Relaxed structures: AlGaN2

Films of AlGaN2 with (10-10) faces were cut to different thicknesses. Each has the bulk's composition, and bare surfaces. Indices refer to the conventional cell of the ordered crystal (R-3m). On the cubic axes of the simpler crystal in which Al and Ga aren't told apart, (10-10) is of the type {211}. The in-plane lattice was held at the bulk's, and all atoms relaxed.

The (10-10) surface of AlGaN2 (R-3m), 3.4 Å film, relaxed in PBE (VASP):
16
Lattice="14.4649 0 0 0 2.951 0 0 0 15.5563" pbc="T T F"
N 9.184 0 6.65
N 1.663 0 6.665
Ga 2.934 1.475 6.714
Al 10.289 1.475 6.893
N 4.98 1.475 6.982
Ga 7.103 1.475 7.102
N 12.278 1.475 7.151
Al 14.291 1.475 7.395
Al 4.996 0 8.162
N 7.009 0 8.405
Ga 12.183 0 8.454
N 14.307 0 8.574
Al 8.998 0 8.663
Ga 1.888 0 8.843
N 3.159 1.475 8.892
N 10.102 1.475 8.906

The (10-10) surface of AlGaN2 (R-3m), 4.3 Å film, relaxed in PBE (VASP):
20
Lattice="14.4649 0 0 0 2.951 0 0 0 16.4085" pbc="T T F"
Al 8.98 1.475 5.777
N 8.19 0 6.41
N 10.705 1.475 6.451
Ga 12.219 0 6.735
Ga 3.723 1.475 6.679
N 13.461 1.475 6.767
N 2.902 0 7.388
Al 9.789 0 7.744
N 5.428 1.475 7.661
Al 0 1.475 8.204
Ga 7.232 1.475 8.204
Al 4.676 0 8.665
N 9.037 1.475 8.747
N 11.563 0 9.02
N 1.003 1.475 9.641
Ga 2.246 0 9.673
Ga 10.742 1.475 9.73
N 6.275 0 9.998
N 3.76 1.475 9.957
Al 5.484 1.475 10.632

The (10-10) surface of AlGaN2 (R-3m), 5.1 Å film, relaxed in PBE (VASP):
24
Lattice="14.4649 0 0 0 2.951 0 0 0 17.2606" pbc="T T F"
N 8.709 0 5.121
Al 9.82 1.475 5.178
Ga 7.357 1.475 5.877
N 5.628 1.475 6.318
N 10.994 1.475 6.557
Al 4.892 0 7.333
Ga 12.439 0 7.409
Al 9.876 0 7.573
N 8.466 1.475 7.77
N 3.809 1.475 8.029
N 13.374 1.475 8.07
Ga 7.503 0 8.646
Ga 2.14 1.475 8.615
N 5.834 0 9.232
N 10.735 0 9.191
N 1.177 0 9.49
Al 14.232 1.475 9.688
Al 4.752 1.475 9.928
Ga 11.669 1.475 9.852
N 13.114 0 10.704
N 4.016 0 10.943
Ga 2.286 0 11.384
Al 14.288 0 12.082
N 0.934 1.475 12.139
